Relaxed structures: Sc4CoAu2Ga

In Sc4CoAu2Ga, every Co atom was replaced by Ni, Ru or Rh. Each began in the structure of Sc4CoAu2Ga, and the atoms and the lattice relaxed within its symmetry.

Sc4CoAu2Ga (R-3m), relaxed in SG4 (VASP):
{"group": "R-3m", "cell": {"a": 4.668, "c": 22.677}, "sites": [["Au", "6c", 0, 0, 0.2451], ["Co", "3a", 0, 0, 0], ["Ga", "3b", 0, 0, 0.5], ["Sc", "6c", 0, 0, 0.1182], ["Sc", "6c", 0, 0, 0.3699]]}

Sc4NiAu2Ga (R-3m), unstable to distortion according to a learned potential, relaxed in PBEsol (our DFT code):
{"group": "R-3m", "cell": {"a": 4.673, "c": 22.746}, "sites": [["Au", "6c", 0, 0, 0.245], ["Ga", "3b", 0, 0, 0.5], ["Ni", "3a", 0, 0, 0], ["Sc", "6c", 0, 0, 0.1193], ["Sc", "6c", 0, 0, 0.3707]]}

Sc4NiAu2Ga (R-3m), unstable to distortion according to a learned potential, relaxed in SG4 (VASP):
{"group": "R-3m", "cell": {"a": 4.678, "c": 22.784}, "sites": [["Au", "6c", 0, 0, 0.2455], ["Ga", "3b", 0, 0, 0.5], ["Ni", "3a", 0, 0, 0], ["Sc", "6c", 0, 0, 0.1197], ["Sc", "6c", 0, 0, 0.3709]]}

Sc4NiAu2Ga (R-3m), unstable to distortion according to a learned potential, relaxed in r2SCAN+rVV10 (our DFT code):
{"group": "R-3m", "cell": {"a": 4.694, "c": 22.841}, "sites": [["Au", "6c", 0, 0, 0.246], ["Ga", "3b", 0, 0, 0.5], ["Ni", "3a", 0, 0, 0], ["Sc", "6c", 0, 0, 0.1198], ["Sc", "6c", 0, 0, 0.3709]]}

Sc4NiAu2Ga (R-3m), unstable to distortion according to a learned potential, relaxed in HSE06 (our DFT code):
{"group": "R-3m", "cell": {"a": 4.725, "c": 22.965}, "sites": [["Au", "6c", 0, 0, 0.2457], ["Ga", "3b", 0, 0, 0.5], ["Ni", "3a", 0, 0, 0], ["Sc", "6c", 0, 0, 0.1195], ["Sc", "6c", 0, 0, 0.3709]]}

Sc4RuAu2Ga (R-3m), relaxed in PBEsol (our DFT code):
{"group": "R-3m", "cell": {"a": 4.676, "c": 22.839}, "sites": [["Au", "6c", 0, 0, 0.2465], ["Ga", "3b", 0, 0, 0.5], ["Ru", "3a", 0, 0, 0], ["Sc", "6c", 0, 0, 0.1196], ["Sc", "6c", 0, 0, 0.3709]]}

Sc4RuAu2Ga (R-3m), relaxed in SG4 (VASP):
{"group": "R-3m", "cell": {"a": 4.679, "c": 22.876}, "sites": [["Au", "6c", 0, 0, 0.2472], ["Ga", "3b", 0, 0, 0.5], ["Ru", "3a", 0, 0, 0], ["Sc", "6c", 0, 0, 0.12], ["Sc", "6c", 0, 0, 0.3711]]}

Sc4RuAu2Ga (R-3m), relaxed in r2SCAN+rVV10 (our DFT code):
{"group": "R-3m", "cell": {"a": 4.693, "c": 22.967}, "sites": [["Au", "6c", 0, 0, 0.2479], ["Ga", "3b", 0, 0, 0.5], ["Ru", "3a", 0, 0, 0], ["Sc", "6c", 0, 0, 0.1203], ["Sc", "6c", 0, 0, 0.3713]]}

Sc4RuAu2Ga (R-3m), relaxed in HSE06 (our DFT code):
{"group": "R-3m", "cell": {"a": 4.716, "c": 23.1}, "sites": [["Au", "6c", 0, 0, 0.2483], ["Ga", "3b", 0, 0, 0.5], ["Ru", "3a", 0, 0, 0], ["Sc", "6c", 0, 0, 0.1199], ["Sc", "6c", 0, 0, 0.3711]]}

Sc4RhAu2Ga (R-3m), relaxed in SG4 (VASP):
{"group": "R-3m", "cell": {"a": 4.691, "c": 22.901}, "sites": [["Au", "6c", 0, 0, 0.2449], ["Ga", "3b", 0, 0, 0.5], ["Rh", "3a", 0, 0, 0], ["Sc", "6c", 0, 0, 0.1202], ["Sc", "6c", 0, 0, 0.3713]]}

Sc4RhAu2Ga (R-3m), relaxed in r2SCAN+rVV10 (our DFT code):
{"group": "R-3m", "cell": {"a": 4.708, "c": 22.965}, "sites": [["Au", "6c", 0, 0, 0.245], ["Ga", "3b", 0, 0, 0.5], ["Rh", "3a", 0, 0, 0], ["Sc", "6c", 0, 0, 0.1202], ["Sc", "6c", 0, 0, 0.3714]]}

Sc4RhAu2Ga (R-3m), relaxed in HSE06 (our DFT code):
{"group": "R-3m", "cell": {"a": 4.735, "c": 23.097}, "sites": [["Au", "6c", 0, 0, 0.245], ["Ga", "3b", 0, 0, 0.5], ["Rh", "3a", 0, 0, 0], ["Sc", "6c", 0, 0, 0.1198], ["Sc", "6c", 0, 0, 0.3712]]}
